Relaxed structures: Mg2CoO4

In Mg2CoO4, one Mg atom in 8 was replaced by Li or Na. All runs used one cell of 28 atoms, in which the atoms and the lattice relaxed.

Mg2CoO4 (Fd-3m), spin-polarized, relaxed in PBE (VASP):
{"group": "Fd-3m", "origin": 2, "cell": {"a": 8.407}, "sites": [["Co", "8a", 0.125, 0.125, 0.125], ["Mg", "16d", 0, 0, 0.5], ["O", "32e", 0.0013, 0.0013, 0.7487]]}

Li substituting for Mg in Mg2CoO4 (Fd-3m), 1 in 8, spin-polarized, relaxed in PBE (VASP):
{"group": "P2/m", "cell": {"a": 5.904, "b": 5.943, "c": 8.402, "beta": 91.02}, "sites": [["Co", "2m", 0.2531, 0, 0.1245], ["Co", "2n", 0.2546, 0.5, 0.3751], ["Li", "1c", 0, 0, 0.5], ["Mg", "1b", 0, 0.5, 0], ["Mg", "1e", 0.5, 0.5, 0], ["Mg", "1g", 0.5, 0, 0.5], ["Mg", "4o", 0.2424, 0.2484, 0.7472], ["O", "2m", 0.0062, 0, 0.2472], ["O", "2m", 0.4905, 0, 0.746], ["O", "2n", 0.0013, 0.5, 0.753], ["O", "2n", 0.4954, 0.5, 0.7512], ["O", "4o", 0.2507, 0.2519, 0.9979], ["O", "4o", 0.2529, 0.2552, 0.4987]]}

Na substituting for Mg in Mg2CoO4 (Fd-3m), 1 in 8, spin-polarized, relaxed in PBE (VASP):
{"group": "P2/m", "cell": {"a": 5.959, "b": 5.986, "c": 8.463, "beta": 90.79}, "sites": [["Co", "2m", 0.2534, 0, 0.1212], ["Co", "2n", 0.2564, 0.5, 0.3734], ["Mg", "1b", 0, 0.5, 0], ["Mg", "1e", 0.5, 0.5, 0], ["Mg", "1g", 0.5, 0, 0.5], ["Mg", "4o", 0.2484, 0.2503, 0.7507], ["Na", "1c", 0, 0, 0.5], ["O", "2m", 0.0007, 0, 0.7676], ["O", "2m", 0.4934, 0, 0.746], ["O", "2n", 0.0022, 0.5, 0.7515], ["O", "2n", 0.4972, 0.5, 0.7547], ["O", "4o", 0.2522, 0.2538, 0.9984], ["O", "4o", 0.2661, 0.2643, 0.5011]]}
